Crystal record: Sr2ScTaO6 (P4/mmm)

This crystal was derived from Sr2ScNbO6 (P4/mmm; itself made from SrTiO3 by substitution) by replacing Nb by Ta.

Structure relaxed by PBE in the program VASP. Also run on that structure: the hybrid HSE06 (VASP) and r2SCAN (VASP). Relaxed separately: the machine-learned potential SevenNet-l3i5+D3(BJ).

Computing times, on virtual CPUs of a shared server
Method | k-points | One run
PBE (VASP) | 6×6×3 | 2.9 min on 1 CPU
r2SCAN (VASP) | 6×6×3 | 9.4 min on 1 CPU
HSE06 (VASP) | 3×3×2 | 7 min on 2 CPUs
SevenNet-l3i5+D3(BJ) | n/a | under 1 s on 1 CPU
One run is the wall time to compute the 10-atom cell from scratch, at fixed geometry with those k-points, plus any analysis of its bands, orbitals and charges, which differs between methods.

A machine-learned potential finds that this structure, once disturbed, distorts and gains at least 16 meV per atom. The HSE06 k-mesh misses a band edge, which was reached by a step of 0.40 eV along the PBE bands.

Band gap (eV): PBE gives 1.37, HSE06 gives 2.62, r2SCAN gives 1.71
Formation energy (eV/atom): PBE gives −3.147, SevenNet-l3i5+D3(BJ) gives −3.227
Volume per atom (Å³): PBE gives 13.66, SevenNet-l3i5+D3(BJ) gives 13.42
Bulk modulus (GPa): SevenNet-l3i5+D3(BJ) gives 156

In PBE the gap is indirect; the valence edge is mainly O p; the conduction edge is mainly Ta d.

At 0 K, SevenNet-l3i5+D3(BJ) finds it unstable, with imaginary vibration at the zone centre (down to 52i cm⁻¹).

data_Sr2ScTaO6
_symmetry_space_group_name_H-M 'P4/mmm'
_symmetry_Int_Tables_number 123
_cell_length_a 4.071
_cell_length_b 4.071
_cell_length_c 8.239
_cell_angle_alpha 90
_cell_angle_beta 90
_cell_angle_gamma 90
loop_
_atom_site_label
_atom_site_fract_x
_atom_site_fract_y
_atom_site_fract_z
O1 0 0.5 0
O2 0.5 0.5 0.2375
O3 0 0.5 0.5
Sc1 0.5 0.5 0.5
Sr1 0 0 0.28
Ta1 0.5 0.5 0

Sc has 6 O at 2.04 to 2.16 Å; Ta has 6 O at 1.96 to 2.04 Å.